Relaxed structures: MgZn2S3

In MgZn2S3, every S atom was replaced by O, Se or Te. Each began in the structure of MgZn2S3, and the atoms and the lattice relaxed within its symmetry.

MgZn2S3 (Pmn21), relaxed in r2SCAN:
{"group": "Pmn2_1", "cell": {"a": 3.869, "b": 11.669, "c": 5.465}, "sites": [["Mg", "2a", 0, 0.0885, 0.0018], ["S", "2a", 0, 0.2591, 0.7421], ["S", "2a", 0, 0.5815, 0.7425], ["S", "2a", 0, 0.9104, 0.7673], ["Zn", "2a", 0, 0.42, 0.9972], ["Zn", "2a", 0, 0.742, 0.999]]}

MgZn2O3 (Pmn21), relaxed in r2SCAN:
{"group": "Pmn2_1", "cell": {"a": 3.225, "b": 9.646, "c": 4.554}, "sites": [["Mg", "2a", 0, 0.0843, 0.0056], ["O", "2a", 0, 0.2489, 0.7506], ["O", "2a", 0, 0.5839, 0.7477], ["O", "2a", 0, 0.9189, 0.7511], ["Zn", "2a", 0, 0.417, 0.9964], ["Zn", "2a", 0, 0.7507, 0.9987]]}

MgZn2O3 (Pmn21), relaxed in PBEsol:
{"group": "Pmn2_1", "cell": {"a": 3.227, "b": 9.642, "c": 4.554}, "sites": [["Mg", "2a", 0, 0.0849, 0.0062], ["O", "2a", 0, 0.2498, 0.7495], ["O", "2a", 0, 0.584, 0.7469], ["O", "2a", 0, 0.9186, 0.7524], ["Zn", "2a", 0, 0.4173, 0.9963], ["Zn", "2a", 0, 0.7505, 0.9987]]}

MgZn2Se3 (Pmn21), relaxed in PBEsol:
{"group": "Pmn2_1", "cell": {"a": 4.045, "b": 12.232, "c": 5.714}, "sites": [["Mg", "2a", 0, 0.089, 0.0013], ["Se", "2a", 0, 0.2603, 0.7412], ["Se", "2a", 0, 0.5812, 0.7418], ["Se", "2a", 0, 0.9093, 0.77], ["Zn", "2a", 0, 0.4204, 0.9969], ["Zn", "2a", 0, 0.7409, 0.9989]]}

MgZn2Te3 (Pmn21), relaxed in r2SCAN:
{"group": "Pmn2_1", "cell": {"a": 4.397, "b": 13.291, "c": 6.208}, "sites": [["Mg", "2a", 0, 0.0885, 0.0008], ["Te", "2a", 0, 0.2604, 0.7414], ["Te", "2a", 0, 0.581, 0.7418], ["Te", "2a", 0, 0.9085, 0.7698], ["Zn", "2a", 0, 0.4204, 0.9969], ["Zn", "2a", 0, 0.74, 0.9993]]}

MgZn2Te3 (Pmn21), relaxed in PBEsol:
{"group": "Pmn2_1", "cell": {"a": 4.365, "b": 13.226, "c": 6.158}, "sites": [["Mg", "2a", 0, 0.0889, 0.9995], ["Te", "2a", 0, 0.2616, 0.7407], ["Te", "2a", 0, 0.5807, 0.7413], ["Te", "2a", 0, 0.9074, 0.7719], ["Zn", "2a", 0, 0.4208, 0.9972], ["Zn", "2a", 0, 0.739, 0.9994]]}

MgZn2Se3 (Pmn21), held on the lattice of MgZn2S3, relaxed in r2SCAN:
{"group": "Pmn2_1", "cell": {"a": 3.869, "b": 11.67, "c": 5.465}, "sites": [["Mg", "2a", 0, 0.0881, 0.9991], ["Se", "2a", 0, 0.2587, 0.7432], ["Se", "2a", 0, 0.5816, 0.7426], ["Se", "2a", 0, 0.9108, 0.7663], ["Zn", "2a", 0, 0.4202, 0.9989], ["Zn", "2a", 0, 0.7423, 0.9998]]}

MgZn2Se3 (Pmn21), held on the lattice of MgZn2S3, relaxed in PBEsol:
{"group": "Pmn2_1", "cell": {"a": 3.848, "b": 11.632, "c": 5.434}, "sites": [["Mg", "2a", 0, 0.0891, 0.9979], ["Se", "2a", 0, 0.2602, 0.7426], ["Se", "2a", 0, 0.5818, 0.7423], ["Se", "2a", 0, 0.9105, 0.7682], ["Zn", "2a", 0, 0.4211, 0.9992], ["Zn", "2a", 0, 0.7421, 0.9997]]}
